Relaxed structures: Hf3Zr6N

In Hf3Zr6N, one N atom in 4 was replaced by C or F. All runs used one cell of 40 atoms, in which the atoms and the lattice relaxed.

Hf3Zr6N (Cmc21), relaxed in PBEsol:
{"group": "Cmc2_1", "cell": {"a": 9.595, "b": 16.705, "c": 5.086}, "sites": [["Hf", "4a", 0, 0.111, 0.9982], ["Hf", "8b", 0.165, 0.3875, 0.5019], ["N", "4a", 0, 0.3342, 0.7453], ["Zr", "4a", 0, 0.2233, 0.5006], ["Zr", "4a", 0, 0.4434, 0.0001], ["Zr", "8b", 0.1638, 0.2784, 0.9987], ["Zr", "8b", 0.1653, 0.0546, 0.4991]]}

C substituting for N in Hf3Zr6N (Cmc21), 1 in 4, relaxed in r2SCAN:
40
Lattice="-9.7325 0 0 -4.8662 8.4814 0.0006 0 -0.0007 -10.3023" pbc="T T T"
Zr -8.127 0.922 -10.295
Zr -1.605 0.922 -10.295
Hf -11.331 6.565 -10.292
Hf -8.134 6.565 -10.292
Hf -4.866 6.598 -10.3
N -9.732 5.67 -9.054
Zr -11.32 4.73 -7.753
Zr -8.145 4.73 -7.753
Hf -9.732 1.884 -7.719
Hf -6.474 1.909 -7.728
Hf -3.258 1.909 -7.728
Zr -4.866 4.694 -7.738
Zr -9.732 7.509 -7.744
Zr -12.99 7.557 -7.711
Zr -6.475 7.557 -7.711
C -4.866 2.814 -6.468
Zr -4.866 0.955 -5.151
Zr -9.732 3.796 -5.152
Zr -6.469 3.759 -5.156
Zr -3.264 3.759 -5.156
Zr -8.131 0.92 -5.129
Zr -1.601 0.92 -5.129
Hf -11.33 6.566 -5.14
Hf -8.135 6.566 -5.14
Hf -4.866 6.605 -5.139
N -9.732 5.671 -3.901
Hf -9.732 1.89 -2.569
Hf -6.466 1.915 -2.556
Hf -3.267 1.915 -2.556
Zr -11.321 4.729 -2.593
Zr -8.144 4.729 -2.593
Zr -4.866 4.69 -2.568
Zr -9.732 7.513 -2.586
Zr -12.989 7.555 -2.559
Zr -6.476 7.555 -2.559
N -4.866 2.811 -1.323
Zr -4.866 0.962 -0.024
Zr -9.732 3.793 0
Zr -6.458 3.755 -0.029
Zr -3.274 3.755 -0.029

C substituting for N in Hf3Zr6N (Cmc21), 1 in 4, relaxed in PBEsol:
40
Lattice="-9.6054 0 0 -4.8027 8.358 0.0004 0 -0.0005 -10.1884" pbc="T T T"
Zr -9.605 3.732 -10.184
Hf -11.19 6.477 -10.177
Hf -8.021 6.477 -10.177
N -9.605 5.586 -8.941
Zr -4.803 4.635 -7.652
Zr -11.176 4.655 -7.652
Zr -8.035 4.655 -7.652
Hf -9.605 1.853 -7.65
Hf -6.398 1.873 -7.645
Hf -3.208 1.873 -7.645
Zr -12.821 7.446 -7.646
Zr -9.605 7.407 -7.644
Zr -6.389 7.446 -7.646
C -4.803 2.773 -6.387
Zr -8.025 0.909 -5.094
Zr -4.803 0.935 -5.077
Zr -1.581 0.909 -5.094
Zr -9.605 3.734 -5.092
Zr -6.389 3.711 -5.084
Zr -3.217 3.711 -5.084
Hf -11.188 6.478 -5.084
Hf -8.022 6.478 -5.084
Hf -4.803 6.511 -5.1
N -9.605 5.587 -3.847
Hf -9.605 1.858 -2.557
Zr -11.176 4.655 -2.551
Zr -8.035 4.655 -2.551
Zr -12.82 7.443 -2.552
Zr -6.391 7.443 -2.552
Hf -6.388 1.88 -2.528
Hf -3.217 1.88 -2.528
Zr -4.803 4.627 -2.537
Zr -9.605 7.408 -2.543
N -4.803 2.771 -1.297
Zr -8.022 0.91 -0.012
Zr -4.803 0.944 -0.008
Zr -1.584 0.91 -0.012
Zr -6.377 3.705 -0.015
Zr -3.228 3.705 -0.015
Hf -4.803 6.506 -0.014

F substituting for N in Hf3Zr6N (Cmc21), 1 in 4, relaxed in r2SCAN:
40
Lattice="-9.7311 0 0 -4.8656 8.4699 0.0014 0 -0.0017 -10.3014" pbc="T T T"
Zr -4.866 0.969 -10.295
Zr -9.731 3.786 -10.288
Hf -11.328 6.556 -10.278
Hf -8.134 6.556 -10.278
N -9.731 5.663 -9.032
Hf -6.556 1.856 -7.789
Hf -3.175 1.856 -7.789
Zr -4.866 4.766 -7.785
Hf -9.731 1.871 -7.733
Zr -11.32 4.715 -7.734
Zr -8.142 4.715 -7.734
Zr -12.998 7.543 -7.724
Zr -9.731 7.505 -7.723
Zr -6.465 7.543 -7.724
F -4.866 2.808 -6.458
Zr -8.114 0.931 -5.143
Zr -4.866 0.887 -5.108
Zr -1.617 0.931 -5.143
Zr -9.731 3.798 -5.133
Zr -6.528 3.798 -5.12
Zr -3.203 3.798 -5.12
Hf -11.322 6.556 -5.122
Hf -8.141 6.556 -5.122
Hf -4.866 6.579 -5.147
N -9.731 5.665 -3.871
Hf -9.731 1.886 -2.58
Hf -6.46 1.915 -2.585
Hf -3.271 1.915 -2.585
Zr -11.317 4.72 -2.578
Zr -8.145 4.72 -2.578
Zr -4.866 4.675 -2.593
Zr -12.986 7.544 -2.574
Zr -9.731 7.503 -2.569
Zr -6.477 7.544 -2.574
N -4.866 2.804 -1.325
Zr -8.129 0.919 -0.009
Zr -1.602 0.919 -0.009
Zr -6.452 3.752 -0.009
Zr -3.279 3.752 -0.009
Hf -4.866 6.591 -0.012

F substituting for N in Hf3Zr6N (Cmc21), 1 in 4, relaxed in PBEsol:
40
Lattice="-9.6026 0 0 -4.8013 8.3509 0.0011 0 -0.0014 -10.1995" pbc="T T T"
Zr -4.801 0.951 -10.186
Zr -9.603 3.727 -10.185
Zr -6.37 3.7 -10.198
Zr -3.232 3.7 -10.198
Hf -11.187 6.47 -10.176
Hf -8.018 6.47 -10.176
N -9.603 5.581 -8.933
Hf -9.603 1.84 -7.674
Hf -6.48 1.821 -7.71
Hf -3.122 1.821 -7.71
Zr -4.801 4.711 -7.705
Zr -12.829 7.438 -7.666
Zr -6.376 7.438 -7.666
Zr -11.172 4.647 -7.643
Zr -8.033 4.647 -7.643
Zr -9.603 7.403 -7.634
F -4.801 2.772 -6.387
Zr -8.01 0.917 -5.115
Zr -1.592 0.917 -5.115
Zr -9.603 3.739 -5.076
Zr -6.448 3.749 -5.056
Zr -3.154 3.749 -5.056
Hf -11.18 6.471 -5.068
Hf -8.026 6.471 -5.068
Hf -4.801 6.493 -5.114
Zr -4.801 0.865 -5.047
N -9.603 5.583 -3.82
Hf -9.603 1.854 -2.571
Hf -6.383 1.883 -2.556
Hf -3.219 1.883 -2.556
Zr -4.801 4.616 -2.561
Zr -12.817 7.44 -2.565
Zr -6.388 7.44 -2.565
Zr -11.171 4.651 -2.539
Zr -8.034 4.651 -2.539
Zr -9.603 7.402 -2.532
N -4.801 2.767 -1.302
Zr -8.025 0.904 -0.03
Zr -1.578 0.904 -0.03
Hf -4.801 6.503 -0.029
